Relaxed structures: CdHgSeTe

In CdHgSeTe, one Hg atom in 7 was replaced by Ga, In or Au. All runs used one cell of 28 atoms, in which the atoms and the lattice relaxed.

Ga substituting for Hg in CdHgSeTe (R3m), 1 in 7, relaxed in PBE (VASP):
{"group": "R3", "cell": {"a": 12.047, "c": 22.216}, "sites": [["Cd", "3a", 0, 0, 0.4236], ["Cd", "9b", 0.0493, 0.8096, 0.0875], ["Cd", "9b", 0.1458, 0.4324, 0.4235], ["Ga", "3a", 0, 0, 0.9328], ["Hg", "9b", 0.0461, 0.807, 0.5997], ["Hg", "9b", 0.1473, 0.4286, 0.9351], ["Se", "3a", 0, 0, 0.0454], ["Se", "9b", 0.0477, 0.8089, 0.7222], ["Se", "9b", 0.1401, 0.429, 0.0571], ["Te", "3a", 0, 0, 0.5532], ["Te", "9b", 0.0515, 0.814, 0.2175], ["Te", "9b", 0.152, 0.4412, 0.5557]]}

In substituting for Hg in CdHgSeTe (R3m), 1 in 7, relaxed in PBE (VASP):
{"group": "R3", "cell": {"a": 12.098, "c": 22.342}, "sites": [["Cd", "3a", 0, 0, 0.4232], ["Cd", "9b", 0.0491, 0.8079, 0.0887], ["Cd", "9b", 0.1443, 0.4305, 0.422], ["Hg", "9b", 0.0428, 0.8071, 0.6008], ["Hg", "9b", 0.1476, 0.4313, 0.9351], ["In", "3a", 0, 0, 0.9323], ["Se", "3a", 0, 0, 0.0521], ["Se", "9b", 0.0475, 0.8092, 0.7223], ["Se", "9b", 0.1416, 0.4291, 0.0563], ["Te", "3a", 0, 0, 0.5526], ["Te", "9b", 0.0495, 0.8119, 0.2182], ["Te", "9b", 0.1427, 0.4284, 0.5532]]}

Au substituting for Hg in CdHgSeTe (R3m), 1 in 7, relaxed in PBE (VASP):
{"group": "R3", "cell": {"a": 11.951, "c": 22.343}, "sites": [["Au", "3a", 0, 0, 0.2223], ["Cd", "3a", 0, 0, 0.7084], ["Cd", "9b", 0.0467, 0.8111, 0.3756], ["Cd", "9b", 0.1428, 0.4282, 0.7099], ["Hg", "9b", 0.0547, 0.8125, 0.8856], ["Hg", "9b", 0.1412, 0.4255, 0.2188], ["Se", "3a", 0, 0, 0.3388], ["Se", "9b", 0.0482, 0.8097, 0.007], ["Se", "9b", 0.1427, 0.428, 0.3404], ["Te", "3a", 0, 0, 0.8377], ["Te", "9b", 0.0494, 0.8091, 0.5048], ["Te", "9b", 0.1514, 0.4411, 0.8389]]}
